Relaxed structures: AgAlSeTe

In AgAlSeTe, a fraction x of the Te atoms was replaced by S. Every composition used one cell of 8 atoms with 2 of these sites, and the atoms and the lattice relaxed.

AgAlSeTe (Cc), relaxed in r2SCAN (our DFT code):
{"group": "Cc", "cell": {"a": 8.748, "b": 8.758, "c": 7.123, "beta": 126.1}, "sites": [["Ag", "4a", 0.0014, 0.1349, 0.9994], ["Al", "4a", 0.4791, 0.1139, 0.0011], ["Se", "4a", 0.378, 0.1068, 0.2511], ["Te", "4a", 0.3487, 0.3629, 0.7503]]}

AgAlSeTe (Cc), relaxed in mBEEF (VASP):
{"group": "Cc", "cell": {"a": 8.743, "b": 8.754, "c": 7.151, "beta": 126.1}, "sites": [["Ag", "4a", 0.4962, 0.3717, 0.4997], ["Al", "4a", 0.4804, 0.1125, 0.0009], ["Se", "4a", 0.3805, 0.107, 0.2509], ["Te", "4a", 0.35, 0.3615, 0.7502]]}

AgAlSeTe (Cc), relaxed in LAK (VASP):
{"group": "Cc", "cell": {"a": 8.941, "b": 8.955, "c": 7.218, "beta": 126.51}, "sites": [["Ag", "4a", 0.4998, 0.3628, 0.5], ["Al", "4a", 0.4795, 0.1139, 0.0006], ["Se", "4a", 0.3811, 0.1021, 0.2493], ["Te", "4a", 0.3468, 0.3611, 0.7519]]}

AgAlSeTe (Cc), relaxed in rev-vdW-DF2 (CP2K):
{"group": "Cc", "cell": {"a": 8.788, "b": 8.793, "c": 7.168, "beta": 126.06}, "sites": [["Ag", "4a", 0.0028, 0.138, 0.9999], ["Al", "4a", 0.4787, 0.1146, 0.0008], ["Se", "4a", 0.3763, 0.1073, 0.2504], ["Te", "4a", 0.3494, 0.3647, 0.7507]]}

Ag2Al2Se2TeS (P1), relaxed in PBEsol (our DFT code):
8
Lattice="4.1353 -4.1288 -0.0578 4.2649 4.2585 0.0158 -4.0934 -0.0138 5.5555" pbc="T T T"
Se 4.181 -0.957 1.286
Te 0.112 -1.149 1.452
Al 2.321 -1.01 2.809
Ag 2.06 3.395 2.962
Se 2.185 1 4.134
S -1.67 1.253 4.175
Ag 0.287 -3.141 5.306
Al 0.191 1.006 5.484

Ag2Al2Se2TeS (P1), relaxed in mBEEF (VASP):
8
Lattice="4.2258 -4.2216 -0.0831 4.3479 4.3439 0.0208 -4.1914 0.011 5.5628" pbc="T T T"
Se 4.228 -0.862 1.334
Te 0.193 -1.172 1.37
Al 2.35 -1.049 2.823
Ag 2.256 3.355 2.851
Se 2.138 0.941 4.146
S -1.725 1.299 4.171
Ag 0.226 -3.079 5.425
Al 0.134 1.062 5.451

Ag2Al2Se2TeS (P1), relaxed in LAK (VASP):
8
Lattice="4.2926 -4.2888 -0.088 4.4483 4.4445 0.0388 -4.2644 0.0107 5.5611" pbc="T T T"
Se 4.306 -0.869 1.339
Te 0.218 -1.223 1.373
Al 2.407 -1.065 2.822
Ag 2.292 3.496 2.926
Se 2.167 0.949 4.136
S -1.712 1.351 4.195
Ag 0.197 -3.11 5.35
Al 0.161 1.083 5.469

Ag2Al2Se2TeS (P1), relaxed in rev-vdW-DF2 (CP2K):
8
Lattice="4.19 -4.1771 -0.0456 4.3789 4.3657 0.0212 -4.1638 -0.0456 5.5244" pbc="T T T"
Se 4.238 -0.952 1.256
Te 0.104 -1.194 1.487
Al 2.367 -1.007 2.79
Ag 2.052 3.506 2.999
Se 2.238 1.018 4.119
S -1.627 1.307 4.151
Ag 0.318 -3.254 5.241
Al 0.229 1.025 5.47

AgAlSeS (Cc), relaxed in mBEEF (VASP):
{"group": "Cc", "cell": {"a": 8.321, "b": 8.321, "c": 6.701, "beta": 127.26}, "sites": [["Ag", "4a", 0.2709, 0.365, 0.5025], ["Al", "4a", 0.2538, 0.1189, 0.9993], ["S", "4a", 0.157, 0.0993, 0.2491], ["Se", "4a", 0.1129, 0.3564, 0.7508]]}

AgAlSeS (Cc), relaxed in LAK (VASP):
{"group": "Cc", "cell": {"a": 8.452, "b": 8.477, "c": 6.741, "beta": 127.72}, "sites": [["Ag", "4a", 0.2693, 0.361, 0.4993], ["Al", "4a", 0.2548, 0.1192, 0.0008], ["S", "4a", 0.1582, 0.095, 0.248], ["Se", "4a", 0.1123, 0.355, 0.7538]]}

AgAlSeS (Cc), relaxed in rev-vdW-DF2 (CP2K):
{"group": "Cc", "cell": {"a": 8.29, "b": 8.32, "c": 6.713, "beta": 127.33}, "sites": [["Ag", "4a", 0.2694, 0.3521, 0.5019], ["Al", "4a", 0.255, 0.1207, 0.9993], ["S", "4a", 0.1504, 0.0972, 0.2427], ["Se", "4a", 0.1198, 0.3642, 0.7579]]}
